Relaxed structures: MgRu2Al3

In MgRu2Al3, every Mg atom was replaced by Ca, Cd or In. Each began in the structure of MgRu2Al3, and the atoms and the lattice relaxed within its symmetry.

MgRu2Al3 (P4/mmm), relaxed in OFR2 (VASP):
{"group": "P4/mmm", "cell": {"a": 3.069, "c": 9.265}, "sites": [["Al", "1d", 0.5, 0.5, 0.5], ["Al", "2h", 0.5, 0.5, 0.2028], ["Mg", "1a", 0, 0, 0], ["Ru", "2g", 0, 0, 0.3378]]}

CaRu2Al3 (P4/mmm), relaxed in PBEsol (our DFT code):
{"group": "P4/mmm", "cell": {"a": 3.07, "c": 10.302}, "sites": [["Al", "1d", 0.5, 0.5, 0.5], ["Al", "2h", 0.5, 0.5, 0.2296], ["Ca", "1a", 0, 0, 0], ["Ru", "2g", 0, 0, 0.3554]]}

CaRu2Al3 (P4/mmm), relaxed in LDA (VASP):
{"group": "P4/mmm", "cell": {"a": 3.05, "c": 10.209}, "sites": [["Al", "1d", 0.5, 0.5, 0.5], ["Al", "2h", 0.5, 0.5, 0.2281], ["Ca", "1a", 0, 0, 0], ["Ru", "2g", 0, 0, 0.3547]]}

CaRu2Al3 (P4/mmm), relaxed in OFR2 (VASP):
{"group": "P4/mmm", "cell": {"a": 3.077, "c": 10.279}, "sites": [["Al", "1d", 0.5, 0.5, 0.5], ["Al", "2h", 0.5, 0.5, 0.2302], ["Ca", "1a", 0, 0, 0], ["Ru", "2g", 0, 0, 0.3552]]}

CaRu2Al3 (P4/mmm), relaxed in r2SCAN+rVV10 (our DFT code):
{"group": "P4/mmm", "cell": {"a": 3.079, "c": 10.304}, "sites": [["Al", "1d", 0.5, 0.5, 0.5], ["Al", "2h", 0.5, 0.5, 0.231], ["Ca", "1a", 0, 0, 0], ["Ru", "2g", 0, 0, 0.3553]]}

CaRu2Al3 (P4/mmm), relaxed in HSE06 (our DFT code):
{"group": "P4/mmm", "cell": {"a": 3.078, "c": 10.343}, "sites": [["Al", "1d", 0.5, 0.5, 0.5], ["Al", "2h", 0.5, 0.5, 0.2333], ["Ca", "1a", 0, 0, 0], ["Ru", "2g", 0, 0, 0.3556]]}

CdRu2Al3 (P4/mmm), relaxed in PBEsol (our DFT code):
{"group": "P4/mmm", "cell": {"a": 3.05, "c": 9.528}, "sites": [["Al", "1d", 0.5, 0.5, 0.5], ["Al", "2h", 0.5, 0.5, 0.2096], ["Cd", "1a", 0, 0, 0], ["Ru", "2g", 0, 0, 0.3425]]}

CdRu2Al3 (P4/mmm), relaxed in LDA (VASP):
{"group": "P4/mmm", "cell": {"a": 3.035, "c": 9.438}, "sites": [["Al", "1d", 0.5, 0.5, 0.5], ["Al", "2h", 0.5, 0.5, 0.2082], ["Cd", "1a", 0, 0, 0], ["Ru", "2g", 0, 0, 0.342]]}

CdRu2Al3 (P4/mmm), relaxed in OFR2 (VASP):
{"group": "P4/mmm", "cell": {"a": 3.05, "c": 9.522}, "sites": [["Al", "1d", 0.5, 0.5, 0.5], ["Al", "2h", 0.5, 0.5, 0.2098], ["Cd", "1a", 0, 0, 0], ["Ru", "2g", 0, 0, 0.3426]]}

CdRu2Al3 (P4/mmm), relaxed in r2SCAN+rVV10 (our DFT code):
{"group": "P4/mmm", "cell": {"a": 3.052, "c": 9.516}, "sites": [["Al", "1d", 0.5, 0.5, 0.5], ["Al", "2h", 0.5, 0.5, 0.2097], ["Cd", "1a", 0, 0, 0], ["Ru", "2g", 0, 0, 0.3422]]}

CdRu2Al3 (P4/mmm), relaxed in HSE06 (our DFT code):
{"group": "P4/mmm", "cell": {"a": 3.048, "c": 9.68}, "sites": [["Al", "1d", 0.5, 0.5, 0.5], ["Al", "2h", 0.5, 0.5, 0.217], ["Cd", "1a", 0, 0, 0], ["Ru", "2g", 0, 0, 0.344]]}

InRu2Al3 (P4/mmm), unstable to distortion according to a learned potential, relaxed in PBEsol (our DFT code):
{"group": "P4/mmm", "cell": {"a": 3.107, "c": 9.378}, "sites": [["Al", "1d", 0.5, 0.5, 0.5], ["Al", "2h", 0.5, 0.5, 0.2126], ["In", "1a", 0, 0, 0], ["Ru", "2g", 0, 0, 0.3396]]}

InRu2Al3 (P4/mmm), unstable to distortion according to a learned potential, relaxed in LDA (VASP):
{"group": "P4/mmm", "cell": {"a": 3.097, "c": 9.238}, "sites": [["Al", "1d", 0.5, 0.5, 0.5], ["Al", "2h", 0.5, 0.5, 0.2103], ["In", "1a", 0, 0, 0], ["Ru", "2g", 0, 0, 0.3383]]}

InRu2Al3 (P4/mmm), unstable to distortion according to a learned potential, relaxed in OFR2 (VASP):
{"group": "P4/mmm", "cell": {"a": 3.119, "c": 9.244}, "sites": [["Al", "1d", 0.5, 0.5, 0.5], ["Al", "2h", 0.5, 0.5, 0.2097], ["In", "1a", 0, 0, 0], ["Ru", "2g", 0, 0, 0.3378]]}

InRu2Al3 (P4/mmm), unstable to distortion according to a learned potential, relaxed in r2SCAN+rVV10 (our DFT code):
{"group": "P4/mmm", "cell": {"a": 3.122, "c": 9.213}, "sites": [["Al", "1d", 0.5, 0.5, 0.5], ["Al", "2h", 0.5, 0.5, 0.2087], ["In", "1a", 0, 0, 0], ["Ru", "2g", 0, 0, 0.3368]]}

InRu2Al3 (P4/mmm), unstable to distortion according to a learned potential, relaxed in HSE06 (our DFT code):
{"group": "P4/mmm", "cell": {"a": 3.11, "c": 9.324}, "sites": [["Al", "1d", 0.5, 0.5, 0.5], ["Al", "2h", 0.5, 0.5, 0.213], ["In", "1a", 0, 0, 0], ["Ru", "2g", 0, 0, 0.3382]]}
